Relaxed structures: Sc4PtAu3

One point defect at a time was put into Sc4PtAu3: Sc vacancy (next to 4 Au and 4 Pt); Au-on-Sc antisite (next to 8 Au); Pt vacancy. The perfect cell has 32 atoms. Its lattice was held, and the atoms relaxed.

Sc4PtAu3 (Pmmm), relaxed in r2SCAN:
{"group": "Pmmm", "cell": {"a": 3.366, "b": 4.75, "c": 9.481}, "sites": [["Au", "1h", 0.5, 0.5, 0.5], ["Au", "2s", 0.5, 0, 0.252], ["Pt", "1f", 0.5, 0.5, 0], ["Sc", "1a", 0, 0, 0], ["Sc", "1c", 0, 0, 0.5], ["Sc", "2r", 0, 0.5, 0.241]]}

Sc4PtAu3 (Pmmm), relaxed in PBEsol:
{"group": "Pmmm", "cell": {"a": 3.338, "b": 4.711, "c": 9.409}, "sites": [["Au", "1h", 0.5, 0.5, 0.5], ["Au", "2s", 0.5, 0, 0.2518], ["Pt", "1f", 0.5, 0.5, 0], ["Sc", "1a", 0, 0, 0], ["Sc", "1c", 0, 0, 0.5], ["Sc", "2r", 0, 0.5, 0.2411]]}

Sc4PtAu3 (Pmmm), relaxed in r2SCAN+D3(BJ):
{"group": "Pmmm", "cell": {"a": 3.348, "b": 4.719, "c": 9.422}, "sites": [["Au", "1h", 0.5, 0.5, 0.5], ["Au", "2s", 0.5, 0, 0.2519], ["Pt", "1f", 0.5, 0.5, 0], ["Sc", "1a", 0, 0, 0], ["Sc", "1c", 0, 0, 0.5], ["Sc", "2r", 0, 0.5, 0.2414]]}

A neutral Sc vacancy (next to 4 Au and 4 Pt) in Sc4PtAu3 (Pmmm), 32-atom cell, relaxed in r2SCAN:
{"group": "Fmmm", "cell": {"a": 9.499, "b": 13.465, "c": 18.962}, "sites": [["Au", "16k", 0.25, 0.1186, 0.25], ["Au", "16m", 0, 0.1181, 0.1414], ["Au", "16m", 0, 0.1332, 0.3809], ["Pt", "16o", 0.2074, 0.1456, 0.5], ["Sc", "4b", 0, 0, 0.5], ["Sc", "8c", 0, 0.25, 0.25], ["Sc", "8h", 0, 0.199, 0], ["Sc", "8i", 0, 0, 0.2655], ["Sc", "16j", 0.25, 0.25, 0.1238], ["Sc", "16n", 0.235, 0, 0.1028]]}

A neutral Sc vacancy (next to 4 Au and 4 Pt) in Sc4PtAu3 (Pmmm), 32-atom cell, relaxed in PBEsol:
{"group": "Fmmm", "cell": {"a": 9.422, "b": 13.353, "c": 18.819}, "sites": [["Au", "16k", 0.25, 0.1179, 0.25], ["Au", "16m", 0, 0.1173, 0.1418], ["Au", "16m", 0, 0.1342, 0.3813], ["Pt", "16o", 0.2064, 0.1461, 0.5], ["Sc", "4b", 0, 0, 0.5], ["Sc", "8c", 0, 0.25, 0.25], ["Sc", "8h", 0, 0.1971, 0], ["Sc", "8i", 0, 0, 0.2663], ["Sc", "16j", 0.25, 0.25, 0.1242], ["Sc", "16n", 0.236, 0, 0.1026]]}

A neutral Au-on-Sc antisite (next to 8 Au) in Sc4PtAu3 (Pmmm), 32-atom cell, relaxed in r2SCAN:
{"group": "Fmmm", "cell": {"a": 9.499, "b": 13.465, "c": 18.962}, "sites": [["Au", "4b", 0, 0, 0.5], ["Au", "16m", 0, 0.1268, 0.3631], ["Au", "16m", 0, 0.13, 0.1189], ["Au", "16o", 0.2179, 0.141, 0], ["Pt", "16k", 0.25, 0.1151, 0.25], ["Sc", "4a", 0, 0, 0], ["Sc", "8c", 0, 0.25, 0.25], ["Sc", "8h", 0, 0.2198, 0.5], ["Sc", "8i", 0, 0, 0.2408], ["Sc", "16j", 0.25, 0.25, 0.1333], ["Sc", "16n", 0.2394, 0, 0.3805]]}

A neutral Au-on-Sc antisite (next to 8 Au) in Sc4PtAu3 (Pmmm), 32-atom cell, relaxed in PBEsol:
{"group": "Fmmm", "cell": {"a": 9.422, "b": 13.353, "c": 18.819}, "sites": [["Au", "4b", 0, 0, 0.5], ["Au", "16m", 0, 0.1259, 0.3635], ["Au", "16m", 0, 0.1306, 0.1185], ["Au", "16o", 0.2194, 0.1406, 0], ["Pt", "16k", 0.25, 0.115, 0.25], ["Sc", "4a", 0, 0, 0], ["Sc", "8c", 0, 0.25, 0.25], ["Sc", "8h", 0, 0.2206, 0.5], ["Sc", "8i", 0, 0, 0.2407], ["Sc", "16j", 0.25, 0.25, 0.1333], ["Sc", "16n", 0.2402, 0, 0.3807]]}

A neutral Pt vacancy in Sc4PtAu3 (Pmmm), 32-atom cell, relaxed in r2SCAN:
{"group": "Fmmm", "cell": {"a": 9.499, "b": 13.465, "c": 18.962}, "sites": [["Au", "8c", 0, 0.25, 0.25], ["Au", "8i", 0, 0, 0.2616], ["Au", "16j", 0.25, 0.25, 0.1293], ["Au", "16n", 0.2468, 0, 0.1197], ["Pt", "4b", 0, 0, 0.5], ["Pt", "8h", 0, 0.2444, 0], ["Sc", "16k", 0.25, 0.1229, 0.25], ["Sc", "16m", 0, 0.1234, 0.1211], ["Sc", "16m", 0, 0.1271, 0.3806], ["Sc", "16o", 0.2486, 0.1266, 0]]}

A neutral Pt vacancy in Sc4PtAu3 (Pmmm), 32-atom cell, relaxed in PBEsol:
{"group": "Fmmm", "cell": {"a": 9.422, "b": 13.353, "c": 18.819}, "sites": [["Au", "8c", 0, 0.25, 0.25], ["Au", "8i", 0, 0, 0.259], ["Au", "16j", 0.25, 0.25, 0.1281], ["Au", "16n", 0.2484, 0, 0.1215], ["Pt", "4b", 0, 0, 0.5], ["Pt", "8h", 0, 0.2469, 0], ["Sc", "16k", 0.25, 0.1235, 0.25], ["Sc", "16m", 0, 0.1233, 0.1207], ["Sc", "16m", 0, 0.1268, 0.3803], ["Sc", "16o", 0.2484, 0.1261, 0]]}

A neutral Pt vacancy in Sc4PtAu3 (Pmmm), 32-atom cell, relaxed in r2SCAN+D3(BJ):
{"group": "Fmmm", "cell": {"a": 9.438, "b": 13.39, "c": 18.844}, "sites": [["Au", "8c", 0, 0.25, 0.25], ["Au", "8i", 0, 0, 0.2611], ["Au", "16j", 0.25, 0.25, 0.129], ["Au", "16n", 0.2476, 0, 0.12], ["Pt", "4b", 0, 0, 0.5], ["Pt", "8h", 0, 0.2446, 0], ["Sc", "16k", 0.25, 0.123, 0.25], ["Sc", "16m", 0, 0.1229, 0.1211], ["Sc", "16m", 0, 0.1272, 0.3805], ["Sc", "16o", 0.2478, 0.1263, 0]]}
